Na2AgAsO4 (I-4)

Na2AgAsO4 was built from Na2AgAsS4 (I-4) by replacing S by O.

r2SCAN: meta-GGA DFT (our DFT code), gave the structure
HSE06: hybrid DFT (VASP), relaxed for itself
PBEsol: plane-wave DFT (our DFT code), relaxed for itself

Computing times, on virtual CPUs of a shared AMD EPYC server
Method | k-points | One run
r2SCAN (our DFT code) | 5×5×5 | 32 s on 1 CPU
PBEsol (our DFT code) | 5×5×5 | 23 s on 1 CPU
r2SCAN+D3(BJ) (our DFT code) | 5×5×5 | 16 s on 1 CPU
DSH (VASP) | 3×3×3 | not given
HSE06 (VASP) | 3×3×3 | not given
One run is the wall time to compute the 8-atom cell from scratch, at fixed geometry with those k-points, plus any analysis of its bands, orbitals and charges, which differs between methods. One run of DSH (VASP) leaves out the run for its permittivity. Semilocal runs correct the energies, forces and stresses of HSE06 (VASP) for a coarse k-mesh, and a single run's time leaves them out.

A machine-learned potential finds that this structure, once disturbed, distorts and gains at least 9 meV per atom. The HSE06 k-mesh is coarse, which can put its gap about 0.05 eV off.

{"space_group": "I-4 (No. 82)", "abc_angstrom": [5.955, 5.955, 6.29], "angles": [90, 90, 90], "sites": [["Na", "2a", 0, 0, 0], ["Na", "2d", 0.5, 0, 0.25], ["O", "8g", 0.1682, 0.3414, 0.4084], ["As", "2c", 0, 0.5, 0.25], ["Ag", "2b", 0, 0, 0.5]]}

Property | r2SCAN | HSE06 | PBEsol
Band gap (eV) | 1.56 | 2.72 | 0.90
Formation energy (eV/atom) | −1.455 | −1.387 | −1.323
Volume per atom (Å³) | 13.94 | 14.30 | 13.98
Harmonic-mean electron mass (m_e) | 0.413 | 0.414 | 0.394
Harmonic-mean hole mass (m_e) | 2.49 | 2.31 | 2.37
Long-wavelength refractive index | 1.75 | n/a | 1.84

In r2SCAN the gap is indirect; the valence edge is mainly O p and Ag d; the conduction edge is mainly Na s, O s and Ag s. The hybrid DSH in the program VASP disagrees on the band gap, giving 4.82 eV.

At 0 K, r2SCAN finds a vibration that is very soft or unstable, though r2SCAN+D3(BJ) in our DFT code finds no imaginary vibration at the zone centre.